Relaxed structures: Pb4S3Se

In Pb4S3Se, one Pb atom in 16 (next to 6 S) was replaced by Ga or Sn. All runs used one cell of 32 atoms, in which the atoms and the lattice relaxed.

Pb4S3Se (R-3m), relaxed in r2SCAN+SOC:
{"group": "R-3m", "cell": {"a": 4.252, "c": 41.648}, "sites": [["Pb", "6c", 0, 0, 0.1258], ["Pb", "6c", 0, 0, 0.3773], ["S", "3b", 0, 0, 0.5], ["S", "6c", 0, 0, 0.2485], ["Se", "3a", 0, 0, 0]]}

Pb4S3Se (R-3m), relaxed in HSE06:
{"group": "R-3m", "cell": {"a": 4.255, "c": 41.704}, "sites": [["Pb", "6c", 0, 0, 0.1257], ["Pb", "6c", 0, 0, 0.3773], ["S", "3b", 0, 0, 0.5], ["S", "6c", 0, 0, 0.2486], ["Se", "3a", 0, 0, 0]]}

Ga substituting for Pb (next to 6 S) in Pb4S3Se (R-3m), 1 in 16, relaxed in r2SCAN (doubtful: the cells may differ in a second way, such as a distortion that only some of them made, so their differences needn't come from the stated change):
{"group": "R3m", "cell": {"a": 8.501, "c": 41.621}, "sites": [["Ga", "3a", 0, 0, 0.4935], ["Pb", "3a", 0, 0, 0.0055], ["Pb", "3a", 0, 0, 0.2507], ["Pb", "3a", 0, 0, 0.7556], ["Pb", "9b", 0.0037, 0.5018, 0.2513], ["Pb", "9b", 0.1668, 0.3336, 0.3402], ["Pb", "9b", 0.1676, 0.3353, 0.0892], ["Pb", "9b", 0.1693, 0.3386, 0.8385], ["S", "3a", 0, 0, 0.1318], ["S", "3a", 0, 0, 0.3828], ["S", "3a", 0, 0, 0.8799], ["S", "9b", 0.0068, 0.5034, 0.8796], ["S", "9b", 0.0154, 0.5077, 0.3844], ["S", "9b", 0.0336, 0.5168, 0.1341], ["Se", "3a", 0, 0, 0.6308], ["Se", "9b", 0.0062, 0.5031, 0.6317]]}

Ga substituting for Pb (next to 6 S) in Pb4S3Se (R-3m), 1 in 16, relaxed in PBEsol:
{"group": "R3m", "cell": {"a": 8.358, "c": 40.957}, "sites": [["Ga", "3a", 0, 0, 0.9955], ["Pb", "3a", 0, 0, 0.2495], ["Pb", "3a", 0, 0, 0.4923], ["Pb", "3a", 0, 0, 0.7414], ["Pb", "9b", 0.0002, 0.5001, 0.4919], ["Pb", "9b", 0.0028, 0.5014, 0.7428], ["Pb", "9b", 0.1667, 0.3334, 0.3285], ["Pb", "9b", 0.1681, 0.3362, 0.581], ["S", "3a", 0, 0, 0.1179], ["S", "3a", 0, 0, 0.3694], ["S", "3a", 0, 0, 0.6211], ["S", "9b", 0.0116, 0.5058, 0.6226], ["S", "9b", 0.1686, 0.3372, 0.4506], ["S", "9b", 0.1732, 0.3465, 0.7011], ["Se", "3a", 0, 0, 0.8695], ["Se", "9b", 0.0025, 0.5012, 0.87]]}

Ga substituting for Pb (next to 6 S) in Pb4S3Se (R-3m), 1 in 16, relaxed in r2SCAN+SOC (doubtful: this method may have relaxed the cell to another structure than the given one):
{"group": "R3m", "cell": {"a": 8.517, "c": 42.277}, "sites": [["Ga", "3a", 0, 0, 0.5207], ["Pb", "3a", 0, 0, 0.2475], ["Pb", "3a", 0, 0, 0.7481], ["Pb", "3a", 0, 0, 0.9959], ["Pb", "9b", 0.0148, 0.5074, 0.4932], ["Pb", "9b", 0.1672, 0.3344, 0.328], ["Pb", "9b", 0.1676, 0.3351, 0.0824], ["Pb", "9b", 0.1693, 0.3387, 0.5796], ["S", "3a", 0, 0, 0.1177], ["S", "3a", 0, 0, 0.6148], ["S", "3a", 0, 0, 0.8659], ["S", "9b", 0.1731, 0.3462, 0.4522], ["S", "9b", 0.1741, 0.3482, 0.9482], ["S", "9b", 0.1856, 0.3711, 0.197], ["Se", "3a", 0, 0, 0.3674], ["Se", "9b", 0.1703, 0.3406, 0.7008]]}

Ga substituting for Pb (next to 6 S) in Pb4S3Se (R-3m), 1 in 16, relaxed in HSE06 (doubtful: the cells may differ in a second way, such as a distortion that only some of them made, so their differences needn't come from the stated change):
{"group": "R3m", "cell": {"a": 8.491, "c": 41.632}, "sites": [["Ga", "3a", 0, 0, 0.507], ["Pb", "3a", 0, 0, 0.2447], ["Pb", "3a", 0, 0, 0.7495], ["Pb", "3a", 0, 0, 0.9949], ["Pb", "9b", 0.0009, 0.5004, 0.9929], ["Pb", "9b", 0.0026, 0.5013, 0.244], ["Pb", "9b", 0.0066, 0.5033, 0.4945], ["Pb", "9b", 0.1681, 0.3361, 0.0817], ["S", "3a", 0, 0, 0.12], ["S", "3a", 0, 0, 0.6172], ["S", "3a", 0, 0, 0.868], ["S", "9b", 0.1702, 0.3404, 0.4538], ["S", "9b", 0.1746, 0.3492, 0.9492], ["S", "9b", 0.1833, 0.3666, 0.1996], ["Se", "3a", 0, 0, 0.3692], ["Se", "9b", 0.1698, 0.3396, 0.7018]]}

Sn substituting for Pb (next to 6 S) in Pb4S3Se (R-3m), 1 in 16, relaxed in r2SCAN (doubtful):
{"group": "R3m", "cell": {"a": 8.517, "c": 41.762}, "sites": [["Pb", "3a", 0, 0, 0.0062], ["Pb", "3a", 0, 0, 0.2517], ["Pb", "3a", 0, 0, 0.7549], ["Pb", "9b", 0.001, 0.5005, 0.2521], ["Pb", "9b", 0.1667, 0.3335, 0.3403], ["Pb", "9b", 0.1672, 0.3344, 0.0889], ["Pb", "9b", 0.1682, 0.3364, 0.8379], ["S", "3a", 0, 0, 0.1315], ["S", "3a", 0, 0, 0.3826], ["S", "3a", 0, 0, 0.8798], ["S", "9b", 0.008, 0.504, 0.8799], ["S", "9b", 0.0086, 0.5043, 0.3834], ["S", "9b", 0.0166, 0.5083, 0.1323], ["Se", "3a", 0, 0, 0.6308], ["Se", "9b", 0.0052, 0.5026, 0.6315], ["Sn", "3a", 0, 0, 0.5011]]}

Sn substituting for Pb (next to 6 S) in Pb4S3Se (R-3m), 1 in 16, relaxed in PBEsol:
{"group": "R3m", "cell": {"a": 8.402, "c": 41.157}, "sites": [["Pb", "3a", 0, 0, 0.2568], ["Pb", "3a", 0, 0, 0.5077], ["Pb", "3a", 0, 0, 0.7522], ["Pb", "9b", 0.0004, 0.5002, 0.7529], ["Pb", "9b", 0.1667, 0.3335, 0.8412], ["Pb", "9b", 0.1668, 0.3336, 0.3381], ["Pb", "9b", 0.167, 0.334, 0.5897], ["S", "3a", 0, 0, 0.3791], ["S", "3a", 0, 0, 0.6307], ["S", "3a", 0, 0, 0.8822], ["S", "9b", 0.002, 0.501, 0.8824], ["S", "9b", 0.0064, 0.5032, 0.6314], ["S", "9b", 0.1688, 0.3376, 0.7118], ["Se", "3a", 0, 0, 0.1306], ["Se", "9b", 0.167, 0.3339, 0.4638], ["Sn", "3a", 0, 0, 0.0045]]}

Sn substituting for Pb (next to 6 S) in Pb4S3Se (R-3m), 1 in 16, relaxed in r2SCAN+SOC (doubtful: the cells may differ in a second way, such as a distortion that only some of them made, so their differences needn't come from the stated change):
{"group": "R3m", "cell": {"a": 8.471, "c": 42.157}, "sites": [["Pb", "3a", 0, 0, 0.254], ["Pb", "3a", 0, 0, 0.5052], ["Pb", "3a", 0, 0, 0.7505], ["Pb", "9b", 0.0009, 0.5005, 0.7506], ["Pb", "9b", 0.1668, 0.3337, 0.8388], ["Pb", "9b", 0.1673, 0.3346, 0.5875], ["Pb", "9b", 0.1678, 0.3355, 0.3362], ["S", "3a", 0, 0, 0.3812], ["S", "3a", 0, 0, 0.6331], ["S", "3a", 0, 0, 0.8842], ["S", "9b", 0.0034, 0.5017, 0.381], ["S", "9b", 0.0052, 0.5026, 0.8848], ["S", "9b", 0.0141, 0.507, 0.6339], ["Se", "3a", 0, 0, 0.1321], ["Se", "9b", 0.0023, 0.5011, 0.1326], ["Sn", "3a", 0, 0, 0.0012]]}

Sn substituting for Pb (next to 6 S) in Pb4S3Se (R-3m), 1 in 16, relaxed in HSE06 (doubtful: the cells may differ in a second way, such as a distortion that only some of them made, so their differences needn't come from the stated change):
{"group": "R3m", "cell": {"a": 8.513, "c": 41.702}, "sites": [["Pb", "3a", 0, 0, 0.2456], ["Pb", "3a", 0, 0, 0.7484], ["Pb", "3a", 0, 0, 0.994], ["Pb", "9b", 0.0009, 0.5004, 0.9928], ["Pb", "9b", 0.0023, 0.5011, 0.2441], ["Pb", "9b", 0.0043, 0.5022, 0.495], ["Pb", "9b", 0.1668, 0.3335, 0.0809], ["S", "3a", 0, 0, 0.1201], ["S", "3a", 0, 0, 0.6175], ["S", "3a", 0, 0, 0.8685], ["S", "9b", 0.1714, 0.3429, 0.4536], ["S", "9b", 0.1715, 0.343, 0.9502], ["S", "9b", 0.1754, 0.3508, 0.2014], ["Se", "3a", 0, 0, 0.3692], ["Se", "9b", 0.1696, 0.3393, 0.702], ["Sn", "3a", 0, 0, 0.4991]]}
